Computed properties of InAlB2N4 (I-42m)

This crystal was derived from InGaB2N4 (I-42m; itself made from BN by substitution) by replacing Ga by Al.

Method
Structure relaxed by HSE06 in the program VASP. Also run on that structure: RPA@r2SCAN (VASP). Relaxed separately: r2SCAN (VASP).

Computing times, on virtual CPUs of a shared Intel Xeon server
Method | k-points | One run
HSE06 (VASP) | 3×3×3 | not given
r2SCAN (VASP) | 8×8×8 | not given
rSCAN (GPAW) | 8×8×8 | 4.5 min on 4 CPUs
TASK (VASP) | 8×8×8 | not given
DD-r2SCANH (VASP) | 5×5×5 | not given
RPA@r2SCAN (VASP) | n/a | not given
One run is the wall time to compute the 8-atom cell from scratch, at fixed geometry with those k-points, plus any analysis of its bands, orbitals and charges, which differs between methods. One run of DD-r2SCANH (VASP) leaves out the run for its permittivity. Semilocal runs correct the energies, forces and stresses of HSE06 (VASP) for a coarse k-mesh, and a single run's time leaves them out. The RPA's time for a cell covers about twenty starts of its program, on the primitive cell and several k-meshes, which count as one run.

The RPA's numerical error is about 5 meV per atom in a crystal with a clear gap and 15 in one without, or at times three times that, so it doesn't resolve smaller differences. The hardness isn't simulated, but is estimated as 0.151 times the shear modulus, by Teter's empirical rule. In tests on known covalent crystals, that was typically within 20% of the measured hardness, and at times 50% off. It leaves out the hardening of real samples by alloying, dopants and other defects. The HSE06 k-mesh is coarse, which can put its gap about 0.1 eV off.

Structure
{"space_group": "I-42m (No. 121)", "abc_angstrom": [4.065, 4.065, 8.642], "angles": [90, 90, 90], "sites": [["B", "4d", 0, 0.5, 0.25], ["N", "8i", 0.2291, 0.2291, 0.3462], ["Al", "2b", 0, 0, 0.5], ["In", "2a", 0, 0, 0]]}

Properties
Property | HSE06 | r2SCAN | RPA@r2SCAN
Band gap (eV) | 4.21 | 3.23 | n/a
Formation energy (eV/atom) | −0.493 | −0.583 | −0.503
Volume per atom (Å³) | 8.93 | 9.03 | n/a
Bulk modulus (GPa) | 253 | 245 | n/a
Vickers hardness estimate (GPa) | 23.0 | 22.1 | n/a
Harmonic-mean electron mass (m_e) | n/a | 0.340 | n/a

In HSE06 the gap is direct; the valence edge is mainly N p. LDA in the program GPAW disagrees on the formation energy, giving −0.742 eV/atom.

Stability
At 0 K, PBEsol in the program VASP finds no imaginary vibration at the zone centre.